Relaxed structures: CsHg2GaSe4

Films of CsHg2GaSe4 with (001) faces were cut to different thicknesses. Each has the bulk's composition, and bare surfaces. Indices refer to the conventional cell of the ordered crystal (I222). The in-plane lattice was held at the bulk's, and all atoms relaxed.

The (001) surface of CsHg2GaSe4 (I222), 4.6 Å film, relaxed in HSE06:
8
Lattice="8.5865 0 0 0 6.6894 0 0 0 16.1308" pbc="T T F"
Hg 0 3.345 6.484
Se 7.135 1.36 6.646
Se 1.452 5.33 6.646
Ga 0 0 8.065
Cs 4.293 3.345 8.065
Se 1.452 1.36 9.485
Se 7.135 5.33 9.485
Hg 0 3.345 9.646

The (001) surface of CsHg2GaSe4 (I222), 4.6 Å film, relaxed in PBEsol:
8
Lattice="8.2764 0 0 0 6.6599 0 0 0 16.1308" pbc="T T F"
Hg 0 3.33 6.533
Se 6.831 1.347 6.642
Se 1.446 5.313 6.642
Ga 0 0 8.065
Cs 4.138 3.33 8.065
Se 1.446 1.347 9.489
Se 6.831 5.313 9.489
Hg 0 3.33 9.598

The (001) surface of CsHg2GaSe4 (I222), 4.6 Å film, relaxed in r2SCAN:
8
Lattice="8.4819 0 0 0 6.6986 0 0 0 16.1308" pbc="T T F"
Hg 0 3.349 6.512
Se 7.033 1.355 6.649
Se 1.449 5.344 6.649
Ga 0 0 8.065
Cs 4.241 3.349 8.065
Se 1.449 1.355 9.482
Se 7.033 5.344 9.482
Hg 0 3.349 9.619

The (001) surface of CsHg2GaSe4 (I222), 9.1 Å film, relaxed in HSE06:
16
Lattice="8.5865 0 0 0 6.6894 0 0 0 20.6815" pbc="T T F"
Hg 0 3.345 6.348
Se 7.138 1.363 6.504
Se 1.449 5.326 6.504
Ga 0 0 7.9
Cs 4.293 3.345 8.07
Se 1.439 1.34 9.356
Se 7.148 5.35 9.356
Hg 0 3.345 9.533
Hg 4.293 0 11.148
Se 5.732 2.005 11.326
Se 2.854 4.684 11.326
Cs 0 0 12.612
Ga 4.293 3.345 12.781
Se 2.844 1.981 14.177
Se 5.742 4.708 14.177
Hg 4.293 0 14.333

The (001) surface of CsHg2GaSe4 (I222), 9.1 Å film, relaxed in PBEsol:
16
Lattice="8.2764 0 0 0 6.6599 0 0 0 20.6815" pbc="T T F"
Hg 0 3.33 6.58
Se 6.841 1.346 6.657
Se 1.436 5.314 6.657
Ga 0 0 8.065
Cs 4.138 3.33 8.086
Se 1.462 1.333 9.491
Se 6.815 5.326 9.491
Hg 0 3.33 9.677
Hg 4.138 0 11.004
Se 5.6 1.996 11.19
Se 2.676 4.663 11.19
Cs 0 0 12.596
Ga 4.138 3.33 12.616
Se 2.703 1.984 14.024
Se 5.574 4.676 14.024
Hg 4.138 0 14.102

The (001) surface of CsHg2GaSe4 (I222), 9.1 Å film, relaxed in r2SCAN:
16
Lattice="8.4819 0 0 0 6.6986 0 0 0 20.6815" pbc="T T F"
Hg 0 3.349 6.487
Se 7.041 1.355 6.604
Se 1.441 5.344 6.604
Ga 0 0 8.005
Cs 4.241 3.349 8.044
Se 1.454 1.342 9.435
Se 7.028 5.356 9.435
Hg 0 3.349 9.621
Hg 4.241 0 11.06
Se 5.694 2.007 11.247
Se 2.787 4.692 11.247
Cs 0 0 12.638
Ga 4.241 3.349 12.676
Se 2.8 1.995 14.078
Se 5.682 4.704 14.078
Hg 4.241 0 14.194
